Relaxed structures: VW4Si10

Films of VW4Si10 were cut with (001) or (010) faces. Each has the bulk's composition, and bare surfaces. Indices refer to the conventional cell of the ordered crystal (Fmmm). On the tetragonal axes of the simpler crystal in which V and W aren't told apart, (001) is of the type {110} and (010) is of the type {001}. The in-plane lattice was held at the bulk's, and all atoms relaxed.

The (001) surface of VW4Si10 (Fmmm), 11.3 Å film, relaxed in r2SCAN:
15
Lattice="4.5179 0 0 -2.2589 3.8971 0 0 0 22.0014" pbc="T T F"
Si 0 1.259 6.448
Si 2.259 2.638 6.448
W 2.259 0 6.603
W 0 0 8.777
Si 2.259 1.279 8.756
Si 0 2.618 8.756
V 2.259 0 11.001
Si 0 1.306 11.001
Si 2.259 2.591 11.001
W 0 0 13.225
Si 2.259 1.279 13.246
Si 0 2.618 13.246
W 2.259 0 15.399
Si 0 1.259 15.553
Si 2.259 2.638 15.553

The (001) surface of VW4Si10 (Fmmm), 11.3 Å film, relaxed in PBEsol:
15
Lattice="4.5078 0 0 -2.2539 3.9037 0 0 0 22.0014" pbc="T T F"
Si 0 1.264 6.457
Si 2.254 2.639 6.457
W 2.254 0 6.615
W 0 0 8.785
Si 2.254 1.282 8.762
Si 0 2.622 8.762
V 2.254 0 11.001
Si 0 1.309 11.001
Si 2.254 2.594 11.001
W 0 0 13.217
Si 2.254 1.282 13.239
Si 0 2.622 13.239
W 2.254 0 15.387
Si 0 1.264 15.544
Si 2.254 2.639 15.544

The (010) surface of VW4Si10 (Fmmm), 7.8 Å film, relaxed in r2SCAN:
30
Lattice="4.5179 0 0 -2.2589 11.2824 0 0 0 19.5034" pbc="T T F"
Si 2.259 2.23 6.607
Si 0 4.501 6.581
Si 2.259 6.781 6.581
Si 0 9.053 6.607
Si 0 0 6.694
V 2.259 0 7.796
W 2.259 4.509 7.824
W 0 6.773 7.824
W 0 2.255 7.854
W 2.259 9.027 7.854
Si 0 0 9.142
Si 2.259 2.235 9.108
Si 0 4.507 9.122
Si 2.259 6.776 9.122
Si 0 9.047 9.108
Si 2.259 0 10.361
Si 0 2.235 10.395
Si 2.259 4.507 10.381
Si 0 6.776 10.381
Si 2.259 9.047 10.395
W 2.259 2.255 11.65
W 0 9.027 11.65
V 0 0 11.708
W 0 4.509 11.68
W 2.259 6.773 11.68
Si 2.259 0 12.81
Si 0 2.23 12.897
Si 2.259 4.501 12.923
Si 0 6.781 12.923
Si 2.259 9.053 12.897

The (010) surface of VW4Si10 (Fmmm), 7.8 Å film, relaxed in PBEsol:
30
Lattice="4.5078 0 0 -2.2539 11.2572 0 0 0 19.5034" pbc="T T F"
Si 2.254 2.224 6.594
Si 0 4.494 6.566
Si 2.254 6.763 6.566
Si 0 9.033 6.594
Si 0 0 6.683
V 2.254 0 7.796
W 2.254 4.498 7.821
W 0 6.759 7.821
W 0 2.251 7.851
W 2.254 9.006 7.851
Si 0 0 9.141
Si 2.254 2.228 9.105
Si 0 4.498 9.12
Si 2.254 6.76 9.12
Si 0 9.029 9.105
Si 2.254 0 10.363
Si 0 2.228 10.398
Si 2.254 4.498 10.383
Si 0 6.76 10.383
Si 2.254 9.029 10.398
V 0 0 11.707
W 2.254 2.251 11.653
W 0 4.498 11.683
W 2.254 6.759 11.683
W 0 9.006 11.653
Si 2.254 0 12.82
Si 0 2.224 12.909
Si 2.254 4.494 12.938
Si 0 6.763 12.938
Si 2.254 9.033 12.909
